Relaxed structures: WAsI

Hydrostatic pressure was applied to WAsI. The atoms and the lattice relaxed at each pressure.

WAsI (P-6m2), at 3 GPa, relaxed in PBE+D3(BJ) (VASP):
{"group": "P-6m2", "cell": {"a": 3.315, "c": 12.583}, "sites": [["As", "2g", 0, 0, 0.3672], ["I", "2h", "1/3", "2/3", 0.1603], ["W", "1a", 0, 0, 0], ["W", "1d", "1/3", "2/3", 0.5]]}
